Relaxed structures: MgCdZn3O5

In MgCdZn3O5, every O atom was replaced by Se or Te. Each began in the structure of MgCdZn3O5, and the atoms and the lattice relaxed within its symmetry.

MgCdZn3O5 (Imm2), relaxed in PBEsol (our DFT code):
{"group": "Imm2", "cell": {"a": 3.281, "b": 3.284, "c": 23.306}, "sites": [["Cd", "2b", 0, 0.5, 0.7999], ["Mg", "2b", 0, 0.5, 0.4083], ["O", "2a", 0, 0, 0.0502], ["O", "2a", 0, 0, 0.2386], ["O", "2a", 0, 0, 0.4555], ["O", "2a", 0, 0, 0.6444], ["O", "2a", 0, 0, 0.8614], ["Zn", "2b", 0, 0.5, 0.0028], ["Zn", "2b", 0, 0.5, 0.1916], ["Zn", "2b", 0, 0.5, 0.5973]]}

MgCdZn3O5 (Imm2), relaxed in LDA (VASP):
{"group": "Imm2", "cell": {"a": 3.249, "b": 3.25, "c": 23.103}, "sites": [["Cd", "2b", 0, 0.5, 0.8], ["Mg", "2b", 0, 0.5, 0.4086], ["O", "2a", 0, 0, 0.0501], ["O", "2a", 0, 0, 0.2382], ["O", "2a", 0, 0, 0.4556], ["O", "2a", 0, 0, 0.6443], ["O", "2a", 0, 0, 0.8619], ["Zn", "2b", 0, 0.5, 0.0028], ["Zn", "2b", 0, 0.5, 0.1914], ["Zn", "2b", 0, 0.5, 0.5971]]}

MgCdZn3Se5 (Imm2), relaxed in r2SCAN (our DFT code):
{"group": "Imm2", "cell": {"a": 4.097, "b": 4.1, "c": 29.258}, "sites": [["Cd", "2b", 0, 0.5, 0.2032], ["Mg", "2b", 0, 0.5, 0.5946], ["Se", "2a", 0, 0, 0.0421], ["Se", "2a", 0, 0, 0.2597], ["Se", "2a", 0, 0, 0.4478], ["Se", "2a", 0, 0, 0.6466], ["Se", "2a", 0, 0, 0.8536], ["Zn", "2b", 0, 0.5, 0.4008], ["Zn", "2b", 0, 0.5, 0.8066], ["Zn", "2b", 0, 0.5, 0.9949]]}

MgCdZn3Se5 (Imm2), relaxed in PBEsol (our DFT code):
{"group": "Imm2", "cell": {"a": 4.074, "b": 4.078, "c": 29.1}, "sites": [["Cd", "2b", 0, 0.5, 0.2036], ["Mg", "2b", 0, 0.5, 0.5948], ["Se", "2a", 0, 0, 0.0417], ["Se", "2a", 0, 0, 0.2597], ["Se", "2a", 0, 0, 0.4475], ["Se", "2a", 0, 0, 0.6474], ["Se", "2a", 0, 0, 0.8535], ["Zn", "2b", 0, 0.5, 0.4006], ["Zn", "2b", 0, 0.5, 0.8065], ["Zn", "2b", 0, 0.5, 0.9947]]}

MgCdZn3Se5 (Imm2), relaxed in LDA (VASP):
{"group": "Imm2", "cell": {"a": 4.035, "b": 4.039, "c": 28.832}, "sites": [["Cd", "2a", 0, 0, 0.2036], ["Mg", "2a", 0, 0, 0.5948], ["Se", "2b", 0, 0.5, 0.0416], ["Se", "2b", 0, 0.5, 0.2599], ["Se", "2b", 0, 0.5, 0.4475], ["Se", "2b", 0, 0.5, 0.6473], ["Se", "2b", 0, 0.5, 0.8536], ["Zn", "2a", 0, 0, 0.4006], ["Zn", "2a", 0, 0, 0.8066], ["Zn", "2a", 0, 0, 0.9946]]}

MgCdZn3Te5 (Imm2), relaxed in r2SCAN (our DFT code):
{"group": "Imm2", "cell": {"a": 4.424, "b": 4.428, "c": 31.519}, "sites": [["Cd", "2b", 0, 0.5, 0.2037], ["Mg", "2b", 0, 0.5, 0.5955], ["Te", "2a", 0, 0, 0.042], ["Te", "2a", 0, 0, 0.2589], ["Te", "2a", 0, 0, 0.4474], ["Te", "2a", 0, 0, 0.6484], ["Te", "2a", 0, 0, 0.8531], ["Zn", "2b", 0, 0.5, 0.4003], ["Zn", "2b", 0, 0.5, 0.8059], ["Zn", "2b", 0, 0.5, 0.9947]]}

MgCdZn3Te5 (Imm2), relaxed in PBEsol (our DFT code):
{"group": "Imm2", "cell": {"a": 4.39, "b": 4.395, "c": 31.261}, "sites": [["Cd", "2a", 0, 0, 0.2041], ["Mg", "2a", 0, 0, 0.5956], ["Te", "2b", 0, 0.5, 0.0415], ["Te", "2b", 0, 0.5, 0.259], ["Te", "2b", 0, 0.5, 0.4472], ["Te", "2b", 0, 0.5, 0.6491], ["Te", "2b", 0, 0.5, 0.853], ["Zn", "2a", 0, 0, 0.4002], ["Zn", "2a", 0, 0, 0.8059], ["Zn", "2a", 0, 0, 0.9944]]}

MgCdZn3Te5 (Imm2), relaxed in LDA (VASP):
{"group": "Imm2", "cell": {"a": 4.348, "b": 4.353, "c": 30.964}, "sites": [["Cd", "2b", 0, 0.5, 0.2042], ["Mg", "2b", 0, 0.5, 0.5956], ["Te", "2a", 0, 0, 0.0414], ["Te", "2a", 0, 0, 0.2591], ["Te", "2a", 0, 0, 0.4471], ["Te", "2a", 0, 0, 0.6492], ["Te", "2a", 0, 0, 0.853], ["Zn", "2b", 0, 0.5, 0.4001], ["Zn", "2b", 0, 0.5, 0.8059], ["Zn", "2b", 0, 0.5, 0.9943]]}
